Computed properties of SnAu3 (I4/mmm)

SnAu3 was modelled from In (I4/mmm) by replacing 25% of the In by Sn in an ordered pattern, then replacing In by Au.

Method
We optimised the atoms and lattice with plane-wave PBEsol in VASP, keeping the symmetry. For comparison we relaxed it with the machine-learned potential PET-OMat-S and r2SCAN (VASP).

Computing times, on virtual CPUs of a shared server
Method | k-points | One run
PBEsol (VASP) | 8×8×8 | 32 s on 1 CPU
r2SCAN (VASP) | 8×8×8 | 1.7 min on 1 CPU
PET-OMat-S | n/a | under 1 s on 1 CPU
One run is the wall time to compute the 4-atom cell from scratch, at fixed geometry with those k-points, plus any analysis of its bands, orbitals and charges, which differs between methods.

A machine-learned potential finds that this structure, once disturbed, distorts and gains at least 17 meV per atom. The density of states is a broadened average over interpolated bands, and can be 20% or more from the value at the Fermi level itself. The Fermi velocity is from interpolated bands, which at times puts it 10 to 20% too low.

Structure
The crystal is tetragonal (I4/mmm). Its primitive cell in extended XYZ format, in Å:
4
Lattice="2.9938 -2.9938 0 2.9938 2.9938 0 -2.9938 0 4.1208" pbc="T T T"
Sn 0 0 0
Au 1.497 1.497 2.06
Au 2.994 0 0
Au 1.497 -1.497 2.06

Properties
Formation energy (eV/atom): PBEsol gives −0.065, PET-OMat-S gives −0.062
Volume per atom (Å³): PBEsol gives 18.47, PET-OMat-S gives 19.58, r2SCAN gives 19.08
Bulk modulus (GPa): PBEsol gives 128
Density of states at E_F (states/eV per atom): PBEsol gives 0.25, r2SCAN gives 0.23
Shear modulus (GPa): PBEsol gives 9
Debye temperature from elasticity (K): PBEsol gives 95
Highest phonon at Γ (cm⁻¹): PBEsol gives 127, PET-OMat-S gives 110, r2SCAN gives 117
Mean Fermi velocity (10⁵ m/s): PBEsol gives 8.9, r2SCAN gives 9.7

It has no band gap in PBEsol.

Stability
At 0 K, PBEsol finds no imaginary vibration at the zone centre, though PET-OMat-S finds almost no stiffness against one strain.